Relaxed structures: SrV4O10

In SrV4O10, one V atom in 8 (site 2 of 4) was replaced by Na or Pd. All runs used one cell of 30 atoms, in which the atoms and the lattice relaxed.

SrV4O10 (P-1), spin-polarized, relaxed in r2SCAN+D3(BJ)-ATM:
{"group": "P-1", "cell": {"a": 6.101, "b": 7.321, "c": 8.911, "alpha": 89.88, "beta": 87.87, "gamma": 72.61}, "sites": [["O", "2i", 0.079, 0.491, 0.8437], ["O", "2i", 0.086, 0.9655, 0.8454], ["O", "2i", 0.1603, 0.9634, 0.397], ["O", "2i", 0.1689, 0.4552, 0.4051], ["O", "2i", 0.1971, 0.1969, 0.643], ["O", "2i", 0.2018, 0.7025, 0.6296], ["O", "2i", 0.437, 0.3674, 0.1594], ["O", "2i", 0.4511, 0.9134, 0.1537], ["O", "2i", 0.4691, 0.8801, 0.6056], ["O", "2i", 0.4703, 0.3844, 0.628], ["Sr", "2i", 0.1811, 0.2066, 0.0188], ["V", "2i", 0.1218, 0.9656, 0.6611], ["V", "2i", 0.129, 0.4709, 0.6606], ["V", "2i", 0.4612, 0.3817, 0.3374], ["V", "2i", 0.4711, 0.8862, 0.3362]]}

Na substituting for V (site 2 of 4) in SrV4O10 (P-1), 1 in 8, spin-polarized, relaxed in r2SCAN:
30
Lattice="6.1606 -0.0361 0.0646 2.1665 6.9724 -0.0174 0.4285 -0.141 9.1632" pbc="T T T"
Sr 1.621 1.395 0.164
O 3.696 2.374 1.44
O 6.759 3.478 1.546
O 4.854 6.384 1.513
O 5.818 0.144 1.573
V 3.909 2.579 3.006
V 4.946 6.088 3.123
V 5.629 0.123 3.203
V 6.787 3.561 3.196
O 4.49 4.258 3.223
O 6.815 5.463 3.267
O 5.719 2.013 3.399
O 3.719 0.763 3.632
O 2.157 3.021 3.566
O 3.22 6.665 3.631
O 6.252 3.786 5.104
O 5.063 6.044 5.45
O 5.469 0.074 5.531
O 4.142 2.467 5.865
O 3.116 4.848 5.896
O 1.961 1.123 5.961
V 4.915 4.252 6.042
V 3.782 0.789 6.091
V 3.094 6.612 6.074
Na 1.766 3.226 6.225
O 5.445 4.339 7.57
O 3.912 0.469 7.698
O 2.882 6.705 7.719
O 2.21 3.457 8.393
Sr 7.189 5.429 9.057

Na substituting for V (site 2 of 4) in SrV4O10 (P-1), 1 in 8, spin-polarized, relaxed in PBEsol:
30
Lattice="6.1174 -0.0414 0.0698 2.1452 6.9449 -0.0287 0.4325 -0.1577 9.2343" pbc="T T T"
Sr 1.614 1.434 0.132
O 3.668 2.335 1.457
O 4.835 6.339 1.53
O 5.791 0.118 1.601
O 6.665 3.485 1.59
V 3.865 2.545 3.027
V 4.907 6.042 3.135
V 5.592 0.11 3.231
V 6.716 3.54 3.239
O 4.483 4.257 3.234
O 6.774 5.452 3.323
O 5.672 1.977 3.449
O 3.675 0.739 3.637
O 2.158 3.013 3.57
O 3.226 6.629 3.638
O 6.213 3.772 5.125
O 5.022 6.018 5.486
O 5.439 0.06 5.56
O 4.138 2.443 5.912
O 3.09 4.812 5.912
O 1.958 1.119 5.98
V 3.769 0.763 6.146
V 4.869 4.215 6.082
V 3.083 6.58 6.105
Na 1.716 3.214 6.34
O 5.418 4.324 7.604
O 3.891 0.448 7.755
O 2.868 6.673 7.751
O 2.134 3.398 8.478
Sr 7.176 5.336 9.101

Na substituting for V (site 2 of 4) in SrV4O10 (P-1), 1 in 8, spin-polarized, relaxed in r2SCAN+D3(BJ)-ATM:
30
Lattice="6.1477 -0.036 0.0567 2.162 6.9677 -0.0149 0.4167 -0.1345 9.0817" pbc="T T T"
Sr 1.613 1.399 0.15
O 3.69 2.376 1.414
O 5.802 0.167 1.543
O 6.729 3.467 1.511
O 4.827 6.385 1.483
V 3.896 2.583 2.979
V 4.927 6.087 3.091
V 5.608 0.131 3.171
V 6.765 3.561 3.159
O 4.477 4.259 3.193
O 6.798 5.461 3.216
O 5.701 2.017 3.378
O 2.147 3.021 3.537
O 3.701 0.765 3.597
O 3.21 6.662 3.604
O 6.243 3.797 5.066
O 5.047 6.043 5.407
O 5.447 0.073 5.466
O 4.128 2.47 5.801
O 3.101 4.844 5.832
O 1.95 1.126 5.911
V 3.769 0.79 6.031
V 4.895 4.245 5.996
V 3.084 6.606 6.015
Na 1.768 3.222 6.172
O 5.411 4.33 7.528
O 3.909 0.473 7.636
O 2.868 6.693 7.657
O 2.221 3.475 8.326
Sr 7.165 5.429 8.983

Pd substituting for V (site 2 of 4) in SrV4O10 (P-1), 1 in 8, spin-polarized, relaxed in r2SCAN:
30
Lattice="6.1398 0.0216 0.0534 2.2247 7.0285 0.0005 0.4094 -0.1101 9.032" pbc="T T T"
Sr 1.575 1.522 0.095
O 4.909 6.434 1.415
O 5.783 0.196 1.471
O 3.577 2.538 1.459
O 6.908 3.58 1.495
V 3.837 2.641 3.032
V 5.002 6.219 3.028
V 5.612 0.203 3.1
V 6.629 3.712 3.107
O 4.761 4.295 3.295
O 6.846 5.628 3.291
O 5.695 2.063 3.364
O 3.687 0.821 3.578
O 3.289 6.731 3.595
O 2.24 3.154 3.677
O 6.429 3.805 5.389
O 5.443 0.227 5.494
O 5.085 6.123 5.554
O 3.095 4.932 5.714
O 1.908 1.253 5.832
O 4.038 2.634 5.833
Pd 2.143 3.22 5.783
V 3.119 6.745 5.998
V 3.763 0.713 6.061
V 4.948 4.326 6.105
O 2.95 6.756 7.632
O 3.901 0.465 7.665
O 1.93 3.34 7.684
O 5.215 4.438 7.676
Sr 7.291 5.386 8.866

Pd substituting for V (site 2 of 4) in SrV4O10 (P-1), 1 in 8, spin-polarized, relaxed in PBEsol (doubtful):
30
Lattice="6.1151 0.0203 0.0645 2.2144 7.0267 -0.0043 0.4247 -0.1217 8.9768" pbc="T T T"
Sr 1.559 1.542 0.039
O 3.544 2.533 1.448
O 4.896 6.415 1.417
O 5.758 0.18 1.48
O 6.896 3.593 1.498
V 3.826 2.637 3.019
V 4.971 6.208 3.028
V 5.569 0.207 3.105
V 6.607 3.719 3.109
O 5.687 2.08 3.34
O 4.727 4.315 3.26
O 6.827 5.6 3.3
O 3.664 0.801 3.536
O 3.312 6.718 3.569
O 2.191 3.161 3.652
O 6.369 3.798 5.337
O 5.423 0.24 5.439
O 5.121 6.12 5.541
Pd 2.093 3.219 5.731
O 3.127 4.953 5.699
O 1.955 1.199 5.805
O 4.033 2.593 5.801
V 3.804 0.703 6.031
V 3.164 6.729 5.956
V 4.91 4.297 6.097
O 3.938 0.461 7.64
O 1.885 3.326 7.635
O 2.955 6.759 7.599
O 5.206 4.416 7.67
Sr 7.296 5.361 8.774

Pd substituting for V (site 2 of 4) in SrV4O10 (P-1), 1 in 8, spin-polarized, relaxed in r2SCAN+D3(BJ)-ATM:
30
Lattice="6.1307 0.0225 0.0458 2.2226 7.0218 -0.0006 0.3981 -0.1078 8.9749" pbc="T T T"
Sr 1.57 1.519 0.091
O 5.767 0.208 1.449
O 3.576 2.54 1.43
O 4.89 6.427 1.393
O 6.883 3.57 1.469
V 3.828 2.642 3.005
V 4.989 6.214 3.005
V 5.596 0.207 3.077
V 6.612 3.709 3.081
O 5.681 2.064 3.346
O 4.745 4.295 3.273
O 6.834 5.623 3.257
O 3.674 0.822 3.553
O 2.229 3.151 3.644
O 3.282 6.728 3.575
O 6.418 3.806 5.35
O 5.43 0.225 5.449
O 5.075 6.118 5.514
Pd 2.137 3.219 5.744
O 3.088 4.927 5.666
O 1.898 1.255 5.803
O 4.031 2.631 5.789
V 3.753 0.715 6.02
V 3.113 6.737 5.956
V 4.934 4.32 6.065
O 3.897 0.469 7.622
O 1.927 3.347 7.642
O 5.196 4.431 7.636
O 2.944 6.74 7.589
Sr 7.271 5.387 8.809

Pd substituting for V (site 2 of 4) in SrV4O10 (P-1), 1 in 8, spin-polarized, relaxed in HSE06:
30
Lattice="6.1593 0.015 0.056 2.2243 6.9895 0.0087 0.4141 -0.1004 9.089" pbc="T T T"
Sr 1.599 1.521 0.081
O 4.939 6.418 1.449
O 5.813 0.191 1.486
O 3.58 2.515 1.526
O 6.947 3.549 1.524
V 5.048 6.186 3.046
V 5.658 0.192 3.098
V 3.843 2.62 3.078
V 6.642 3.684 3.119
O 4.788 4.243 3.3
O 6.883 5.616 3.296
O 5.709 2.023 3.377
O 3.716 0.832 3.627
O 3.259 6.71 3.598
O 2.292 3.129 3.735
O 6.456 3.781 5.44
O 5.505 0.202 5.564
O 5.061 6.081 5.566
Pd 2.158 3.212 5.834
O 3.091 4.907 5.761
O 1.887 1.26 5.892
O 4.025 2.655 5.895
V 3.732 0.715 6.114
V 4.976 4.313 6.126
V 3.096 6.717 6.063
O 3.882 0.449 7.704
O 1.93 3.34 7.717
O 5.228 4.43 7.679
O 2.94 6.716 7.678
Sr 7.281 5.355 8.931
